Relaxed structures: Ta3GeSi5

Films of Ta3GeSi5 with (001) faces were cut to different thicknesses. Each has the bulk's composition, and bare surfaces. Indices refer to the conventional cell of the ordered crystal (C2). On the hexagonal axes of the simpler crystal in which Si and Ge aren't told apart, (001) is of the type {0001}. The in-plane lattice was held at the bulk's, and all atoms relaxed.

The (001) surface of Ta3GeSi5 (C2), 6.6 Å film, relaxed in PBE (VASP):
9
Lattice="4.8431 0.0001 0 -2.4152 4.1905 0 0 0 17.4737" pbc="T T F"
Si 3.622 0.757 6.385
Si -1.084 3.422 6.462
Ta 1.285 2.039 6.596
Si 1.089 0.635 8.737
Ta 3.536 2.045 8.737
Ge 1.215 3.499 8.737
Ta 2.403 0.101 10.878
Si -0.004 1.547 11.012
Si 2.465 2.765 11.089

The (001) surface of Ta3GeSi5 (C2), 13.3 Å film, relaxed in PBE (VASP):
18
Lattice="4.8431 0.0001 0 -2.4152 4.1905 0 0 0 24.1031" pbc="T T F"
Si 3.599 0.898 6.318
Si -1.144 3.45 6.436
Ta 1.214 2.067 6.578
Si 1.134 0.661 8.704
Ge 1.244 3.535 8.683
Ta 3.615 2.093 8.759
Si -0.006 1.343 10.94
Ta 2.397 0.009 10.958
Si 2.419 2.85 10.963
Si 3.666 0.686 13.141
Ta 1.197 2.091 13.145
Si -1.269 3.533 13.163
Ta 3.611 2.101 15.344
Si 1.129 0.671 15.399
Ge 1.255 3.516 15.42
Ta 2.385 0.036 17.525
Si -0.016 1.492 17.667
Si 2.569 2.686 17.785

The (001) surface of Ta3GeSi5 (C2), 19.9 Å film, relaxed in PBE (VASP):
27
Lattice="4.8431 0.0001 0 -2.4152 4.1905 0 0 0 30.7326" pbc="T T F"
Si 3.602 0.937 6.292
Si -1.147 3.459 6.437
Ta 1.213 2.069 6.579
Si 1.138 0.661 8.701
Ge 1.244 3.541 8.676
Ta 3.618 2.093 8.758
Si 0.002 1.344 10.928
Ta 2.398 0.011 10.958
Si 2.416 2.854 10.951
Si 3.685 0.704 13.12
Ta 1.201 2.09 13.137
Si -1.283 3.524 13.151
Si 1.144 0.681 15.366
Ta 3.616 2.105 15.366
Ge 1.234 3.524 15.366
Ta 2.392 0.023 17.595
Si -0.027 1.346 17.582
Si 2.438 2.868 17.613
Si 3.662 0.692 19.782
Ta 1.193 2.102 19.774
Si -1.27 3.55 19.805
Si 1.124 0.685 22.031
Ta 3.606 2.113 21.975
Ge 1.254 3.524 22.056
Ta 2.38 0.044 24.154
Si -0.015 1.496 24.296
Si 2.598 2.68 24.441
